Crystal record: Cs2CuBiCl6 (P4/mmm)

Cs2CuBiCl6 was built from Cs2AuBiBr6 (P4/mmm; itself made from CsPbBr3 by substitution) by replacing Br by Cl, then replacing Au by Cu.

Method
The geometry is from PBEsol (VASP, 500 eV cutoff) under symmetry constraints. Values from the machine-learned potential MACE-MPA-0 follow a separate relaxation.

Computing times, on virtual CPUs of a shared server
Method | k-points | Work | Runs | Total CPU time
PBEsol (VASP) | 6×6×3 | 6 cells of 10 atoms, relaxed | 50 | 2.7 h
MACE-MPA-0 | n/a | 6 cells of 10 atoms, relaxed, some with phonons and elastic constants | 126 | 0.7 min
This crystal was computed as one of a series. A total includes any relaxation, mostly from another method's geometry, and further runs for band edges, spin states, other properties or references, whose cells and meshes can differ.

A machine-learned potential finds that this structure, once disturbed, distorts and gains at least 75 meV per atom.

Structure
data_Cs2CuBiCl6
_symmetry_space_group_name_H-M 'P4/mmm'
_symmetry_Int_Tables_number 123
_cell_length_a 5.341
_cell_length_b 5.341
_cell_length_c 10.155
_cell_angle_alpha 90
_cell_angle_beta 90
_cell_angle_gamma 90
loop_
_atom_site_label
_atom_site_fract_x
_atom_site_fract_y
_atom_site_fract_z
Cl1 0 0.5 0
Cl2 0.5 0.5 0.234
Cl3 0 0.5 0.5
Cs1 0 0 0.2095
Cu1 0.5 0.5 0
Bi1 0.5 0.5 0.5

Stability
At 0 K, MACE-MPA-0 finds it unstable, with imaginary vibration at the zone centre (down to 99i cm⁻¹).

Properties
Property | PBEsol | MACE-MPA-0
Formation energy (eV/atom) | −1.286 | −1.367
Volume per atom (Å³) | 28.96 | 32.06
Bulk modulus (GPa) | n/a | 19

It has no band gap in PBEsol, and the states at the Fermi level are mainly Cu d and Bi p.